Relaxed structures: Sc4ZrNi5

Films of Sc4ZrNi5 with (110) faces were cut to different thicknesses. Each has the bulk's composition, and bare surfaces. The in-plane lattice was held at the bulk's, and all atoms relaxed.

Sc4ZrNi5 (P4/mmm), relaxed in r2SCAN+rVV10:
{"group": "P4/mmm", "cell": {"a": 3.135, "c": 15.901}, "sites": [["Ni", "1d", 0.5, 0.5, 0.5], ["Ni", "2h", 0.5, 0.5, 0.0973], ["Ni", "2h", 0.5, 0.5, 0.3021], ["Sc", "2g", 0, 0, 0.2032], ["Sc", "2g", 0, 0, 0.4011], ["Zr", "1a", 0, 0, 0]]}

The (110) surface of Sc4ZrNi5 (P4/mmm), 4.4 Å film, relaxed in r2SCAN:
20
Lattice="15.944 0 0 0 4.4509 0 0 0 15.2" pbc="T T F"
Zr 0 2.225 6.398
Sc 3.181 2.225 6.424
Sc 6.36 2.225 6.433
Sc 9.585 2.225 6.433
Sc 12.763 2.225 6.424
Ni 1.504 0 6.837
Ni 14.44 0 6.837
Ni 4.758 0 6.864
Ni 7.972 0 6.882
Ni 11.186 0 6.864
Ni 4.758 2.225 8.336
Ni 7.972 2.225 8.318
Ni 11.186 2.225 8.336
Ni 1.504 2.225 8.363
Ni 14.44 2.225 8.363
Zr 0 0 8.802
Sc 3.181 0 8.776
Sc 6.36 0 8.767
Sc 9.585 0 8.767
Sc 12.763 0 8.776

The (110) surface of Sc4ZrNi5 (P4/mmm), 4.4 Å film, relaxed in PBEsol:
20
Lattice="15.8831 0 0 0 4.4 0 0 0 15.2" pbc="T T F"
Zr 0 2.2 6.4
Sc 3.168 2.2 6.425
Sc 6.336 2.2 6.433
Sc 9.547 2.2 6.433
Sc 12.715 2.2 6.425
Ni 1.501 0 6.842
Ni 14.382 0 6.842
Ni 4.741 0 6.873
Ni 7.942 0 6.888
Ni 11.143 0 6.873
Ni 4.741 2.2 8.327
Ni 7.942 2.2 8.312
Ni 11.143 2.2 8.327
Ni 1.501 2.2 8.358
Ni 14.382 2.2 8.358
Zr 0 0 8.8
Sc 3.168 0 8.775
Sc 6.336 0 8.767
Sc 9.547 0 8.767
Sc 12.715 0 8.775

The (110) surface of Sc4ZrNi5 (P4/mmm), 4.4 Å film, relaxed in r2SCAN+rVV10:
20
Lattice="15.8994 0 0 0 4.4336 0 0 0 15.2" pbc="T T F"
Zr 0 2.217 6.393
Sc 3.171 2.217 6.418
Sc 6.341 2.217 6.427
Sc 9.558 2.217 6.427
Sc 12.728 2.217 6.418
Ni 1.501 0 6.839
Ni 14.398 0 6.839
Ni 4.744 0 6.866
Ni 7.95 0 6.884
Ni 11.155 0 6.866
Ni 4.744 2.217 8.334
Ni 7.95 2.217 8.316
Ni 11.155 2.217 8.334
Ni 1.501 2.217 8.361
Ni 14.398 2.217 8.361
Zr 0 0 8.807
Sc 3.171 0 8.782
Sc 6.341 0 8.773
Sc 9.558 0 8.773
Sc 12.728 0 8.782

The (110) surface of Sc4ZrNi5 (P4/mmm), 6.6 Å film, relaxed in r2SCAN:
30
Lattice="15.944 0 0 0 4.4509 0 0 0 17.4" pbc="T T F"
Zr 0 2.225 6.4
Sc 3.21 2.225 6.448
Sc 12.734 2.225 6.448
Sc 6.376 2.225 6.461
Sc 9.568 2.225 6.461
Ni 1.547 0 6.714
Ni 4.784 0 6.738
Ni 7.972 0 6.735
Ni 11.16 0 6.738
Ni 14.397 0 6.714
Zr 0 0 8.7
Sc 3.217 0 8.7
Sc 6.382 0 8.7
Sc 9.562 0 8.7
Sc 12.727 0 8.7
Ni 1.442 2.225 8.7
Ni 4.803 2.225 8.7
Ni 7.972 2.225 8.7
Ni 11.141 2.225 8.7
Ni 14.502 2.225 8.7
Ni 1.547 0 10.686
Ni 4.784 0 10.662
Ni 7.972 0 10.665
Ni 11.16 0 10.662
Ni 14.397 0 10.686
Sc 6.376 2.225 10.939
Sc 9.568 2.225 10.939
Zr 0 2.225 11
Sc 3.21 2.225 10.952
Sc 12.734 2.225 10.952

The (110) surface of Sc4ZrNi5 (P4/mmm), 6.6 Å film, relaxed in PBEsol:
30
Lattice="15.8831 0 0 0 4.4 0 0 0 17.4" pbc="T T F"
Zr 0 2.2 6.418
Sc 3.196 2.2 6.462
Sc 6.353 2.2 6.475
Sc 9.531 2.2 6.475
Sc 12.687 2.2 6.462
Ni 1.548 0 6.725
Ni 7.942 0 6.746
Ni 14.335 0 6.725
Ni 4.766 0 6.751
Ni 11.117 0 6.751
Zr 0 0 8.7
Sc 3.203 0 8.7
Sc 6.359 0 8.7
Sc 9.525 0 8.7
Sc 12.681 0 8.7
Ni 1.433 2.2 8.7
Ni 4.788 2.2 8.7
Ni 7.942 2.2 8.7
Ni 11.096 2.2 8.7
Ni 14.45 2.2 8.7
Ni 4.766 0 10.649
Ni 11.117 0 10.649
Ni 1.548 0 10.676
Ni 7.942 0 10.654
Ni 14.335 0 10.676
Sc 3.196 2.2 10.938
Sc 6.353 2.2 10.925
Sc 9.531 2.2 10.925
Sc 12.687 2.2 10.938
Zr 0 2.2 10.982

The (110) surface of Sc4ZrNi5 (P4/mmm), 6.6 Å film, relaxed in r2SCAN+rVV10:
30
Lattice="15.8994 0 0 0 4.4336 0 0 0 17.4" pbc="T T F"
Zr 0 2.217 6.399
Sc 3.201 2.217 6.442
Sc 12.698 2.217 6.442
Sc 6.358 2.217 6.457
Sc 9.541 2.217 6.457
Ni 1.545 0 6.719
Ni 4.771 0 6.742
Ni 7.95 0 6.74
Ni 11.128 0 6.742
Ni 14.354 0 6.719
Zr 0 0 8.7
Sc 3.207 0 8.7
Sc 6.363 0 8.7
Sc 9.536 0 8.7
Sc 12.692 0 8.7
Ni 1.444 2.217 8.7
Ni 4.787 2.217 8.7
Ni 7.95 2.217 8.7
Ni 11.112 2.217 8.7
Ni 14.455 2.217 8.7
Ni 1.545 0 10.681
Ni 4.771 0 10.658
Ni 7.95 0 10.66
Ni 11.128 0 10.658
Ni 14.354 0 10.681
Sc 6.358 2.217 10.943
Sc 9.541 2.217 10.943
Zr 0 2.217 11.001
Sc 3.201 2.217 10.958
Sc 12.698 2.217 10.958

The (110) surface of Sc4ZrNi5 (P4/mmm), 8.8 Å film, relaxed in r2SCAN:
40
Lattice="15.944 0 0 0 4.4509 0 0 0 19.6" pbc="T T F"
Zr 0 2.225 6.256
Sc 3.216 2.225 6.393
Sc 12.728 2.225 6.393
Sc 6.378 2.225 6.462
Sc 9.566 2.225 6.462
Ni 1.544 0 6.675
Ni 14.4 0 6.675
Ni 4.779 0 6.786
Ni 7.972 0 6.796
Ni 11.165 0 6.786
Ni 1.439 2.225 8.337
Ni 14.505 2.225 8.337
Ni 4.755 2.225 8.593
Ni 7.972 2.225 8.584
Ni 11.189 2.225 8.593
Zr 0 0 8.674
Sc 3.166 0 8.715
Sc 6.366 0 8.74
Sc 9.578 0 8.74
Sc 12.778 0 8.715
Zr 0 2.225 10.926
Sc 3.166 2.225 10.885
Sc 6.366 2.225 10.86
Sc 9.578 2.225 10.86
Sc 12.778 2.225 10.885
Ni 4.755 0 11.007
Ni 7.972 0 11.016
Ni 11.189 0 11.007
Ni 1.439 0 11.263
Ni 14.505 0 11.263
Ni 4.779 2.225 12.814
Ni 7.972 2.225 12.804
Ni 11.165 2.225 12.814
Ni 1.544 2.225 12.925
Ni 14.4 2.225 12.925
Sc 6.378 0 13.138
Sc 9.566 0 13.138
Sc 3.216 0 13.207
Sc 12.728 0 13.207
Zr 0 0 13.344

The (110) surface of Sc4ZrNi5 (P4/mmm), 8.8 Å film, relaxed in PBEsol:
40
Lattice="15.8831 0 0 0 4.4 0 0 0 19.6" pbc="T T F"
Zr 0 2.2 6.278
Sc 3.202 2.2 6.411
Sc 12.681 2.2 6.411
Sc 6.354 2.2 6.483
Sc 9.53 2.2 6.483
Ni 1.54 0 6.697
Ni 14.343 0 6.697
Ni 4.76 0 6.813
Ni 7.942 0 6.824
Ni 11.124 0 6.813
Ni 1.442 2.2 8.345
Ni 14.441 2.2 8.345
Ni 4.733 2.2 8.585
Ni 7.942 2.2 8.58
Ni 11.151 2.2 8.585
Zr 0 0 8.686
Sc 3.153 0 8.727
Sc 12.73 0 8.727
Sc 6.341 0 8.754
Sc 9.542 0 8.754
Sc 6.341 2.2 10.846
Sc 9.542 2.2 10.846
Zr 0 2.2 10.914
Sc 3.153 2.2 10.873
Sc 12.73 2.2 10.873
Ni 4.733 0 11.015
Ni 7.942 0 11.02
Ni 11.151 0 11.015
Ni 1.442 0 11.255
Ni 14.441 0 11.255
Ni 4.76 2.2 12.787
Ni 7.942 2.2 12.776
Ni 11.124 2.2 12.787
Ni 1.54 2.2 12.903
Ni 14.343 2.2 12.903
Sc 6.354 0 13.117
Sc 9.53 0 13.117
Sc 3.202 0 13.189
Sc 12.681 0 13.189
Zr 0 0 13.322

The (110) surface of Sc4ZrNi5 (P4/mmm), 8.8 Å film, relaxed in r2SCAN+rVV10:
40
Lattice="15.8994 0 0 0 4.4336 0 0 0 19.6" pbc="T T F"
Zr 0 2.217 6.257
Sc 3.207 2.217 6.393
Sc 12.692 2.217 6.393
Sc 6.36 2.217 6.462
Sc 9.54 2.217 6.462
Ni 1.54 0 6.682
Ni 14.359 0 6.682
Ni 4.765 0 6.796
Ni 7.95 0 6.805
Ni 11.135 0 6.796
Ni 1.438 2.217 8.342
Ni 14.461 2.217 8.342
Ni 4.739 2.217 8.6
Ni 7.95 2.217 8.59
Ni 11.16 2.217 8.6
Zr 0 0 8.68
Sc 3.153 0 8.721
Sc 6.347 0 8.745
Sc 9.552 0 8.745
Sc 12.746 0 8.721
Zr 0 2.217 10.92
Sc 3.153 2.217 10.879
Sc 6.347 2.217 10.855
Sc 9.552 2.217 10.855
Sc 12.746 2.217 10.879
Ni 4.739 0 11
Ni 7.95 0 11.01
Ni 11.16 0 11
Ni 1.438 0 11.258
Ni 14.461 0 11.258
Ni 4.765 2.217 12.804
Ni 7.95 2.217 12.795
Ni 11.135 2.217 12.804
Ni 1.54 2.217 12.918
Ni 14.359 2.217 12.918
Sc 6.36 0 13.138
Sc 9.54 0 13.138
Sc 3.207 0 13.207
Sc 12.692 0 13.207
Zr 0 0 13.343
